Relaxed structures: NbIr4Al5

In NbIr4Al5, one Al atom in 20 (site 3 of 3) was replaced by Ge, Cd or Sn. All runs used one cell of 40 atoms, in which the atoms and the lattice relaxed.

NbIr4Al5 (P4/mmm), relaxed in PBEsol:
{"group": "P4/mmm", "cell": {"a": 2.955, "c": 15.984}, "sites": [["Al", "1d", 0.5, 0.5, 0.5], ["Al", "2h", 0.5, 0.5, 0.1193], ["Al", "2h", 0.5, 0.5, 0.3091], ["Ir", "2g", 0, 0, 0.2145], ["Ir", "2g", 0, 0, 0.4053], ["Nb", "1a", 0, 0, 0]]}

NbIr4Al5 (P4/mmm), relaxed in HSE06:
{"group": "P4/mmm", "cell": {"a": 2.952, "c": 15.99}, "sites": [["Al", "1d", 0.5, 0.5, 0.5], ["Al", "2h", 0.5, 0.5, 0.1201], ["Al", "2h", 0.5, 0.5, 0.3095], ["Ir", "2g", 0, 0, 0.2158], ["Ir", "2g", 0, 0, 0.4058], ["Nb", "1a", 0, 0, 0]]}

Ge substituting for Al (site 3 of 3) in NbIr4Al5 (P4/mmm), 1 in 20, relaxed in r2SCAN:
{"group": "I4mm", "cell": {"a": 5.911, "c": 32.29}, "sites": [["Al", "2a", 0, 0, 0.0002], ["Al", "2a", 0, 0, 0.0956], ["Al", "2a", 0, 0, 0.1897], ["Al", "2a", 0, 0, 0.3085], ["Al", "2a", 0, 0, 0.5015], ["Al", "2a", 0, 0, 0.5955], ["Al", "2a", 0, 0, 0.6896], ["Al", "2a", 0, 0, 0.8097], ["Al", "2a", 0, 0, 0.9048], ["Al", "4b", 0, 0.5, 0.0006], ["Al", "4b", 0, 0.5, 0.0955], ["Al", "4b", 0, 0.5, 0.1897], ["Al", "4b", 0, 0.5, 0.3095], ["Al", "4b", 0, 0.5, 0.4048], ["Ge", "2a", 0, 0, 0.4046], ["Ir", "8c", 0.2489, 0.2489, 0.4528], ["Ir", "8c", 0.249, 0.249, 0.3575], ["Ir", "8c", 0.2496, 0.2496, 0.0476], ["Ir", "8c", 0.25, 0.25, 0.6426], ["Nb", "8c", 0.2496, 0.2496, 0.7494]]}

Ge substituting for Al (site 3 of 3) in NbIr4Al5 (P4/mmm), 1 in 20, relaxed in PBEsol:
{"group": "I4mm", "cell": {"a": 5.885, "c": 32.358}, "sites": [["Al", "2a", 0, 0, 0.0003], ["Al", "2a", 0, 0, 0.0959], ["Al", "2a", 0, 0, 0.1902], ["Al", "2a", 0, 0, 0.3081], ["Al", "2a", 0, 0, 0.5014], ["Al", "2a", 0, 0, 0.5958], ["Al", "2a", 0, 0, 0.6901], ["Al", "2a", 0, 0, 0.8092], ["Al", "2a", 0, 0, 0.9045], ["Al", "4b", 0, 0.5, 0.0006], ["Al", "4b", 0, 0.5, 0.0958], ["Al", "4b", 0, 0.5, 0.1902], ["Al", "4b", 0, 0.5, 0.3089], ["Al", "4b", 0, 0.5, 0.4045], ["Ge", "2a", 0, 0, 0.4045], ["Ir", "8c", 0.249, 0.249, 0.4526], ["Ir", "8c", 0.249, 0.249, 0.3569], ["Ir", "8c", 0.2496, 0.2496, 0.048], ["Ir", "8c", 0.25, 0.25, 0.6432], ["Nb", "8c", 0.2496, 0.2496, 0.7493]]}

Ge substituting for Al (site 3 of 3) in NbIr4Al5 (P4/mmm), 1 in 20, relaxed in HSE06:
{"group": "I4mm", "cell": {"a": 5.907, "c": 32.048}, "sites": [["Al", "2a", 0, 0, 0.0002], ["Al", "2a", 0, 0, 0.0954], ["Al", "2a", 0, 0, 0.1897], ["Al", "2a", 0, 0, 0.3085], ["Al", "2a", 0, 0, 0.5014], ["Al", "2a", 0, 0, 0.5954], ["Al", "2a", 0, 0, 0.6896], ["Al", "2a", 0, 0, 0.8097], ["Al", "2a", 0, 0, 0.9051], ["Al", "4b", 0, 0.5, 0.0006], ["Al", "4b", 0, 0.5, 0.0954], ["Al", "4b", 0, 0.5, 0.1897], ["Al", "4b", 0, 0.5, 0.3094], ["Al", "4b", 0, 0.5, 0.405], ["Ge", "2a", 0, 0, 0.4048], ["Ir", "8c", 0.2489, 0.2489, 0.4531], ["Ir", "8c", 0.2491, 0.2491, 0.3582], ["Ir", "8c", 0.2496, 0.2496, 0.0473], ["Ir", "8c", 0.25, 0.25, 0.1421], ["Nb", "8c", 0.2495, 0.2495, 0.7493]]}

Cd substituting for Al (site 3 of 3) in NbIr4Al5 (P4/mmm), 1 in 20, relaxed in r2SCAN:
{"group": "I4mm", "cell": {"a": 5.947, "c": 32.161}, "sites": [["Al", "2a", 0, 0, 0.0013], ["Al", "2a", 0, 0, 0.0954], ["Al", "2a", 0, 0, 0.1894], ["Al", "2a", 0, 0, 0.3102], ["Al", "2a", 0, 0, 0.5], ["Al", "2a", 0, 0, 0.5955], ["Al", "2a", 0, 0, 0.6895], ["Al", "2a", 0, 0, 0.809], ["Al", "2a", 0, 0, 0.9047], ["Al", "4b", 0, 0.5, 0.0007], ["Al", "4b", 0, 0.5, 0.0955], ["Al", "4b", 0, 0.5, 0.1895], ["Al", "4b", 0, 0.5, 0.3095], ["Al", "4b", 0, 0.5, 0.4047], ["Cd", "2a", 0, 0, 0.405], ["Ir", "8c", 0.2442, 0.2442, 0.9551], ["Ir", "8c", 0.2445, 0.2445, 0.855], ["Ir", "8c", 0.2495, 0.2495, 0.5484], ["Ir", "8c", 0.25, 0.25, 0.6426], ["Nb", "8c", 0.2497, 0.2497, 0.249]]}

Cd substituting for Al (site 3 of 3) in NbIr4Al5 (P4/mmm), 1 in 20, relaxed in PBEsol:
{"group": "I4mm", "cell": {"a": 5.932, "c": 32.079}, "sites": [["Al", "2a", 0, 0, 0.0013], ["Al", "2a", 0, 0, 0.0956], ["Al", "2a", 0, 0, 0.1899], ["Al", "2a", 0, 0, 0.3097], ["Al", "2a", 0, 0, 0.5], ["Al", "2a", 0, 0, 0.5958], ["Al", "2a", 0, 0, 0.69], ["Al", "2a", 0, 0, 0.8084], ["Al", "2a", 0, 0, 0.9045], ["Al", "4b", 0, 0.5, 0.0007], ["Al", "4b", 0, 0.5, 0.0957], ["Al", "4b", 0, 0.5, 0.1899], ["Al", "4b", 0, 0.5, 0.3089], ["Al", "4b", 0, 0.5, 0.4045], ["Cd", "2a", 0, 0, 0.4048], ["Ir", "8c", 0.2444, 0.2444, 0.9549], ["Ir", "8c", 0.2447, 0.2447, 0.8546], ["Ir", "8c", 0.2495, 0.2495, 0.5486], ["Ir", "8c", 0.25, 0.25, 0.6429], ["Nb", "8c", 0.2496, 0.2496, 0.249]]}

Cd substituting for Al (site 3 of 3) in NbIr4Al5 (P4/mmm), 1 in 20, relaxed in HSE06:
{"group": "I4mm", "cell": {"a": 5.933, "c": 32.049}, "sites": [["Al", "2a", 0, 0, 0.0012], ["Al", "2a", 0, 0, 0.0954], ["Al", "2a", 0, 0, 0.1895], ["Al", "2a", 0, 0, 0.3103], ["Al", "2a", 0, 0, 0.4999], ["Al", "2a", 0, 0, 0.5954], ["Al", "2a", 0, 0, 0.6896], ["Al", "2a", 0, 0, 0.809], ["Al", "2a", 0, 0, 0.9048], ["Al", "4b", 0, 0.5, 0.0006], ["Al", "4b", 0, 0.5, 0.0954], ["Al", "4b", 0, 0.5, 0.1895], ["Al", "4b", 0, 0.5, 0.3095], ["Al", "4b", 0, 0.5, 0.4047], ["Cd", "2a", 0, 0, 0.4051], ["Ir", "8c", 0.244, 0.244, 0.9551], ["Ir", "8c", 0.2442, 0.2442, 0.8553], ["Ir", "8c", 0.2496, 0.2496, 0.5483], ["Ir", "8c", 0.25, 0.25, 0.6423], ["Nb", "8c", 0.2497, 0.2497, 0.2491]]}

Sn substituting for Al (site 3 of 3) in NbIr4Al5 (P4/mmm), 1 in 20, relaxed in r2SCAN:
{"group": "I4mm", "cell": {"a": 5.91, "c": 32.673}, "sites": [["Al", "2a", 0, 0, 0.0024], ["Al", "2a", 0, 0, 0.0961], ["Al", "2a", 0, 0, 0.1892], ["Al", "2a", 0, 0, 0.3079], ["Al", "2a", 0, 0, 0.5021], ["Al", "2a", 0, 0, 0.5962], ["Al", "2a", 0, 0, 0.6893], ["Al", "2a", 0, 0, 0.8076], ["Al", "2a", 0, 0, 0.9047], ["Al", "4b", 0, 0.5, 0.0018], ["Al", "4b", 0, 0.5, 0.0961], ["Al", "4b", 0, 0.5, 0.1892], ["Al", "4b", 0, 0.5, 0.3081], ["Al", "4b", 0, 0.5, 0.4046], ["Ir", "8c", 0.2465, 0.2465, 0.9551], ["Ir", "8c", 0.2466, 0.2466, 0.8547], ["Ir", "8c", 0.2498, 0.2498, 0.5491], ["Ir", "8c", 0.25, 0.25, 0.6428], ["Nb", "8c", 0.2499, 0.2499, 0.2483], ["Sn", "2a", 0, 0, 0.4048]]}

Sn substituting for Al (site 3 of 3) in NbIr4Al5 (P4/mmm), 1 in 20, relaxed in PBEsol:
{"group": "I4mm", "cell": {"a": 5.884, "c": 32.751}, "sites": [["Al", "2a", 0, 0, 0.0026], ["Al", "2a", 0, 0, 0.0963], ["Al", "2a", 0, 0, 0.1895], ["Al", "2a", 0, 0, 0.3076], ["Al", "2a", 0, 0, 0.5021], ["Al", "2a", 0, 0, 0.5963], ["Al", "2a", 0, 0, 0.6896], ["Al", "2a", 0, 0, 0.8071], ["Al", "2a", 0, 0, 0.9045], ["Al", "4b", 0, 0.5, 0.0019], ["Al", "4b", 0, 0.5, 0.0963], ["Al", "4b", 0, 0.5, 0.1896], ["Al", "4b", 0, 0.5, 0.3077], ["Al", "4b", 0, 0.5, 0.4045], ["Ir", "8c", 0.2465, 0.2465, 0.955], ["Ir", "8c", 0.2466, 0.2466, 0.8541], ["Ir", "8c", 0.2498, 0.2498, 0.5494], ["Ir", "8c", 0.25, 0.25, 0.6432], ["Nb", "8c", 0.2498, 0.2498, 0.2483], ["Sn", "2a", 0, 0, 0.4046]]}

Sn substituting for Al (site 3 of 3) in NbIr4Al5 (P4/mmm), 1 in 20, relaxed in HSE06:
{"group": "I4mm", "cell": {"a": 5.922, "c": 32.256}, "sites": [["Al", "2a", 0, 0, 0.0022], ["Al", "2a", 0, 0, 0.0959], ["Al", "2a", 0, 0, 0.1893], ["Al", "2a", 0, 0, 0.3079], ["Al", "2a", 0, 0, 0.502], ["Al", "2a", 0, 0, 0.5959], ["Al", "2a", 0, 0, 0.6893], ["Al", "2a", 0, 0, 0.8078], ["Al", "2a", 0, 0, 0.905], ["Al", "4b", 0, 0.5, 0.0016], ["Al", "4b", 0, 0.5, 0.0959], ["Al", "4b", 0, 0.5, 0.1893], ["Al", "4b", 0, 0.5, 0.3083], ["Al", "4b", 0, 0.5, 0.4048], ["Ir", "8c", 0.2462, 0.2462, 0.8559], ["Ir", "8c", 0.2465, 0.2465, 0.9549], ["Ir", "8c", 0.2499, 0.2499, 0.5485], ["Ir", "8c", 0.25, 0.25, 0.6424], ["Nb", "8c", 0.25, 0.25, 0.2483], ["Sn", "2a", 0, 0, 0.405]]}
